Relaxed structures: Cs2PbCrCl6

In Cs2PbCrCl6, the spins of the Cr atoms were started parallel, alternating in sign from one plane of Cr to the next, or absent. Indices refer to the conventional cell of the ordered crystal (I4/m). On the cubic axes of the simpler crystal in which Cr and Pb aren't told apart, (001) is of the type {100} and (101) is of the type {111}. The atoms, the lattice and the sizes of the moments relaxed in each state.

Cs2PbCrCl6 (Fm-3m), spins ferromagnetic, relaxed in r2SCAN (VASP):
{"group": "Fm-3m", "cell": {"a": 10.665}, "sites": [["Cl", "24e", 0, 0, 0.2671], ["Cr", "4b", 0, 0, 0.5], ["Cs", "8c", 0.25, 0.25, 0.25], ["Pb", "4a", 0, 0, 0]]}

Cs2PbCrCl6 (started in Fm-3m), spins alternating (001) planes, relaxed in PBEsol (VASP):
{"group": "I4/m", "cell": {"a": 7.427, "c": 10.562}, "sites": [["Cl", "4e", 0, 0, 0.2675], ["Cl", "8h", 0.2308, 0.2314, 0.5], ["Cr", "2b", 0, 0, 0.5], ["Cs", "4d", 0, 0.5, 0.25], ["Pb", "2a", 0, 0, 0]]}

Cs2PbCrCl6 (started in Fm-3m), spins alternating (101) planes, relaxed in PBEsol (VASP):
{"group": "P-1", "cell": {"a": 7.439, "b": 7.44, "c": 7.441, "alpha": 60.11, "beta": 60.13, "gamma": 60.14}, "sites": [["Cl", "2i", 0.2674, 0.7306, 0.2688], ["Cl", "2i", 0.2683, 0.268, 0.7297], ["Cl", "2i", 0.2704, 0.7312, 0.7329], ["Cr", "1h", 0.5, 0.5, 0.5], ["Cs", "2i", 0.2503, 0.2502, 0.2502], ["Pb", "1a", 0, 0, 0]]}

Cs2PbCrCl6 (started in Fm-3m), no spin, relaxed in PBEsol (VASP):
{"group": "I4/m", "cell": {"a": 7.323, "c": 10.356}, "sites": [["Cl", "4e", 0, 0, 0.2725], ["Cl", "8h", 0.2271, 0.2278, 0.5], ["Cr", "2b", 0, 0, 0.5], ["Cs", "4d", 0, 0.5, 0.25], ["Pb", "2a", 0, 0, 0]]}

Cs2PbCrCl6 (started in Fm-3m), no spin, relaxed in r2SCAN (VASP):
{"group": "I4/m", "cell": {"a": 7.435, "c": 10.514}, "sites": [["Cl", "4e", 0, 0, 0.2708], ["Cl", "8h", 0.2288, 0.2296, 0.5], ["Cr", "2b", 0, 0, 0.5], ["Cs", "4d", 0, 0.5, 0.25], ["Pb", "2a", 0, 0, 0]]}
